Relaxed structures: La8P4S3

In La8P4S3, a fraction x of the S atoms was replaced by Se. Every composition used one cell of 15 atoms with 3 of these sites, and the atoms and the lattice relaxed.

La8P4S3 (C2/m), relaxed in PBEsol (our DFT code):
{"group": "C2/m", "cell": {"a": 11.743, "b": 11.768, "c": 8.312, "beta": 134.87}, "sites": [["La", "4g", 0, 0.2463, 0], ["La", "4h", 0, 0.2511, 0.5], ["La", "4i", 0.246, 0, 0.4895], ["La", "4i", 0.249, 0, 0.0017], ["P", "2a", 0, 0, 0], ["P", "2d", 0, 0.5, 0.5], ["P", "4e", 0.25, 0.25, 0], ["S", "2c", 0, 0, 0.5], ["S", "4f", 0.25, 0.25, 0.5]]}

La8P4S3 (C2/m), relaxed in BEEF-vdW (VASP):
{"group": "C2/m", "cell": {"a": 11.916, "b": 11.944, "c": 8.437, "beta": 134.88}, "sites": [["La", "4g", 0, 0.2468, 0], ["La", "4h", 0, 0.2519, 0.5], ["La", "4i", 0.2477, 0, 0.4908], ["La", "4i", 0.2496, 0.5, 0.9971], ["P", "2a", 0, 0, 0], ["P", "2d", 0, 0.5, 0.5], ["P", "4e", 0.25, 0.25, 0], ["S", "2c", 0, 0, 0.5], ["S", "4f", 0.25, 0.25, 0.5]]}

La8P4S3 (C2/m), relaxed in r2SCAN+D4 (our DFT code):
{"group": "C2/m", "cell": {"a": 11.885, "b": 11.913, "c": 8.415, "beta": 134.88}, "sites": [["La", "4g", 0, 0.2466, 0], ["La", "4h", 0, 0.2518, 0.5], ["La", "4i", 0.2469, 0, 0.4901], ["La", "4i", 0.25, 0, 0.0025], ["P", "2a", 0, 0, 0], ["P", "2d", 0, 0.5, 0.5], ["P", "4e", 0.25, 0.25, 0], ["S", "2c", 0, 0, 0.5], ["S", "4f", 0.25, 0.25, 0.5]]}

La8P4S3 (C2/m), relaxed in HSE06 (our DFT code):
{"group": "C2/m", "cell": {"a": 11.874, "b": 11.899, "c": 8.408, "beta": 134.91}, "sites": [["La", "4g", 0, 0.246, 0], ["La", "4h", 0, 0.2522, 0.5], ["La", "4i", 0.2465, 0, 0.4891], ["La", "4i", 0.2494, 0, 0.0027], ["P", "2a", 0, 0, 0], ["P", "2d", 0, 0.5, 0.5], ["P", "4e", 0.25, 0.25, 0], ["S", "2c", 0, 0, 0.5], ["S", "4f", 0.25, 0.25, 0.5]]}

La8P4S3 (C2/m), relaxed in HSEsol (our DFT code):
{"group": "C2/m", "cell": {"a": 11.781, "b": 11.804, "c": 8.34, "beta": 134.9}, "sites": [["La", "4g", 0, 0.2463, 0], ["La", "4h", 0, 0.2518, 0.5], ["La", "4i", 0.2465, 0, 0.4899], ["La", "4i", 0.2494, 0, 0.0022], ["P", "2a", 0, 0, 0], ["P", "2d", 0, 0.5, 0.5], ["P", "4e", 0.25, 0.25, 0], ["S", "2c", 0, 0, 0.5], ["S", "4f", 0.25, 0.25, 0.5]]}

La8P4SeS2 (C2/m), relaxed in PBEsol (our DFT code):
{"group": "C2/m", "cell": {"a": 11.806, "b": 11.831, "c": 8.354, "beta": 134.85}, "sites": [["La", "4g", 0, 0.2456, 0], ["La", "4h", 0, 0.2456, 0.5], ["La", "4i", 0.2392, 0, 0.4881], ["La", "4i", 0.2433, 0, 0.9917], ["P", "2a", 0, 0, 0], ["P", "2c", 0, 0, 0.5], ["P", "4e", 0.25, 0.25, 0], ["S", "4f", 0.25, 0.25, 0.5], ["Se", "2d", 0, 0.5, 0.5]]}

La8P4SeS2 (C2/m), relaxed in BEEF-vdW (VASP):
{"group": "C2/m", "cell": {"a": 11.982, "b": 12.012, "c": 8.479, "beta": 134.84}, "sites": [["La", "4g", 0, 0.2462, 0], ["La", "4h", 0, 0.2446, 0.5], ["La", "4i", 0.2388, 0, 0.4891], ["La", "4i", 0.2433, 0, 0.9903], ["P", "2a", 0, 0, 0], ["P", "2c", 0, 0, 0.5], ["P", "4e", 0.25, 0.25, 0], ["S", "4f", 0.25, 0.25, 0.5], ["Se", "2d", 0, 0.5, 0.5]]}

La8P4SeS2 (C2/m), relaxed in r2SCAN+D4 (our DFT code):
{"group": "C2/m", "cell": {"a": 11.947, "b": 11.976, "c": 8.454, "beta": 134.85}, "sites": [["La", "4g", 0, 0.2461, 0], ["La", "4h", 0, 0.245, 0.5], ["La", "4i", 0.2392, 0, 0.4888], ["La", "4i", 0.2438, 0, 0.9914], ["P", "2a", 0, 0, 0], ["P", "2c", 0, 0, 0.5], ["P", "4e", 0.25, 0.25, 0], ["S", "4f", 0.25, 0.25, 0.5], ["Se", "2d", 0, 0.5, 0.5]]}

La8P4SeS2 (C2/m), relaxed in HSE06 (our DFT code):
{"group": "C2/m", "cell": {"a": 11.936, "b": 11.962, "c": 8.442, "beta": 134.84}, "sites": [["La", "4g", 0, 0.2455, 0], ["La", "4h", 0, 0.2447, 0.5], ["La", "4i", 0.2387, 0, 0.4876], ["La", "4i", 0.243, 0, 0.9913], ["P", "2a", 0, 0, 0], ["P", "2c", 0, 0, 0.5], ["P", "4e", 0.25, 0.25, 0], ["S", "4f", 0.25, 0.25, 0.5], ["Se", "2d", 0, 0.5, 0.5]]}

La8P4SeS2 (C2/m), relaxed in HSEsol (our DFT code):
{"group": "C2/m", "cell": {"a": 11.842, "b": 11.865, "c": 8.376, "beta": 134.85}, "sites": [["La", "4g", 0, 0.2459, 0], ["La", "4h", 0, 0.2451, 0.5], ["La", "4i", 0.2394, 0, 0.4885], ["La", "4i", 0.2435, 0, 0.9918], ["P", "2a", 0, 0, 0], ["P", "2c", 0, 0, 0.5], ["P", "4e", 0.25, 0.25, 0], ["S", "4f", 0.25, 0.25, 0.5], ["Se", "2d", 0, 0.5, 0.5]]}

La8P4Se2S (C2/m), relaxed in PBEsol (our DFT code):
{"group": "C2/m", "cell": {"a": 11.866, "b": 11.89, "c": 8.403, "beta": 134.89}, "sites": [["La", "4g", 0, 0.2446, 0], ["La", "4h", 0, 0.2515, 0.5], ["La", "4i", 0.2446, 0, 0.4862], ["La", "4i", 0.2483, 0, 0.0023], ["P", "2a", 0, 0, 0], ["P", "2d", 0, 0.5, 0.5], ["P", "4e", 0.25, 0.25, 0], ["S", "2c", 0, 0, 0.5], ["Se", "4f", 0.25, 0.25, 0.5]]}

La8P4Se2S (C2/m), relaxed in r2SCAN+D4 (our DFT code):
{"group": "C2/m", "cell": {"a": 12.007, "b": 12.034, "c": 8.503, "beta": 134.9}, "sites": [["La", "4g", 0, 0.2451, 0], ["La", "4h", 0, 0.2522, 0.5], ["La", "4i", 0.2456, 0, 0.4871], ["La", "4i", 0.2495, 0, 0.003], ["P", "2a", 0, 0, 0], ["P", "2d", 0, 0.5, 0.5], ["P", "4e", 0.25, 0.25, 0], ["S", "2c", 0, 0, 0.5], ["Se", "4f", 0.25, 0.25, 0.5]]}

La8P4Se2S (C2/m), relaxed in HSE06 (our DFT code):
{"group": "C2/m", "cell": {"a": 11.995, "b": 12.021, "c": 8.492, "beta": 134.9}, "sites": [["La", "4g", 0, 0.2444, 0], ["La", "4h", 0, 0.2474, 0.5], ["La", "4i", 0.2407, 0, 0.4858], ["La", "4i", 0.2458, 0, 0.9967], ["P", "2a", 0, 0, 0], ["P", "2c", 0, 0, 0.5], ["P", "4e", 0.25, 0.25, 0], ["S", "2d", 0, 0.5, 0.5], ["Se", "4f", 0.25, 0.25, 0.5]]}

La8P4Se2S (C2/m), relaxed in HSEsol (our DFT code):
{"group": "C2/m", "cell": {"a": 11.899, "b": 11.924, "c": 8.425, "beta": 134.91}, "sites": [["La", "4g", 0, 0.2448, 0], ["La", "4h", 0, 0.2478, 0.5], ["La", "4i", 0.2415, 0, 0.4867], ["La", "4i", 0.2464, 0, 0.9973], ["P", "2a", 0, 0, 0], ["P", "2c", 0, 0, 0.5], ["P", "4e", 0.25, 0.25, 0], ["S", "2d", 0, 0.5, 0.5], ["Se", "4f", 0.25, 0.25, 0.5]]}

La8P4Se3 (C2/m), relaxed in PBEsol (our DFT code):
{"group": "C2/m", "cell": {"a": 11.925, "b": 11.95, "c": 8.434, "beta": 134.82}, "sites": [["La", "4g", 0, 0.244, 0], ["La", "4h", 0, 0.2452, 0.5], ["La", "4i", 0.2371, 0, 0.4847], ["La", "4i", 0.2421, 0, 0.9913], ["P", "2a", 0, 0, 0], ["P", "2c", 0, 0, 0.5], ["P", "4e", 0.25, 0.25, 0], ["Se", "2d", 0, 0.5, 0.5], ["Se", "4f", 0.25, 0.25, 0.5]]}

La8P4Se3 (C2/m), relaxed in BEEF-vdW (VASP):
{"group": "C2/m", "cell": {"a": 12.109, "b": 12.14, "c": 8.564, "beta": 134.82}, "sites": [["La", "4g", 0, 0.2445, 0], ["La", "4h", 0, 0.2441, 0.5], ["La", "4i", 0.2368, 0, 0.486], ["La", "4i", 0.2424, 0, 0.9898], ["P", "2a", 0, 0, 0], ["P", "2c", 0, 0, 0.5], ["P", "4e", 0.25, 0.25, 0], ["Se", "2d", 0, 0.5, 0.5], ["Se", "4f", 0.25, 0.25, 0.5]]}

La8P4Se3 (C2/m), relaxed in r2SCAN+D4 (our DFT code):
{"group": "C2/m", "cell": {"a": 12.066, "b": 12.094, "c": 8.534, "beta": 134.83}, "sites": [["La", "4g", 0, 0.2446, 0], ["La", "4h", 0, 0.2446, 0.5], ["La", "4i", 0.2373, 0, 0.4856], ["La", "4i", 0.2429, 0, 0.991], ["P", "2a", 0, 0, 0], ["P", "2c", 0, 0, 0.5], ["P", "4e", 0.25, 0.25, 0], ["Se", "2d", 0, 0.5, 0.5], ["Se", "4f", 0.25, 0.25, 0.5]]}

La8P4Se3 (C2/m), relaxed in HSE06 (our DFT code):
{"group": "C2/m", "cell": {"a": 12.054, "b": 12.079, "c": 8.522, "beta": 134.82}, "sites": [["La", "4g", 0, 0.2439, 0], ["La", "4h", 0, 0.2443, 0.5], ["La", "4i", 0.2367, 0, 0.4844], ["La", "4i", 0.2422, 0, 0.9909], ["P", "2a", 0, 0, 0], ["P", "2c", 0, 0, 0.5], ["P", "4e", 0.25, 0.25, 0], ["Se", "2d", 0, 0.5, 0.5], ["Se", "4f", 0.25, 0.25, 0.5]]}

La8P4Se3 (C2/m), relaxed in HSEsol (our DFT code):
{"group": "C2/m", "cell": {"a": 11.958, "b": 11.982, "c": 8.456, "beta": 134.84}, "sites": [["La", "4g", 0, 0.2442, 0], ["La", "4h", 0, 0.2447, 0.5], ["La", "4i", 0.2374, 0, 0.4852], ["La", "4i", 0.2427, 0, 0.9915], ["P", "2a", 0, 0, 0], ["P", "2c", 0, 0, 0.5], ["P", "4e", 0.25, 0.25, 0], ["Se", "2d", 0, 0.5, 0.5], ["Se", "4f", 0.25, 0.25, 0.5]]}
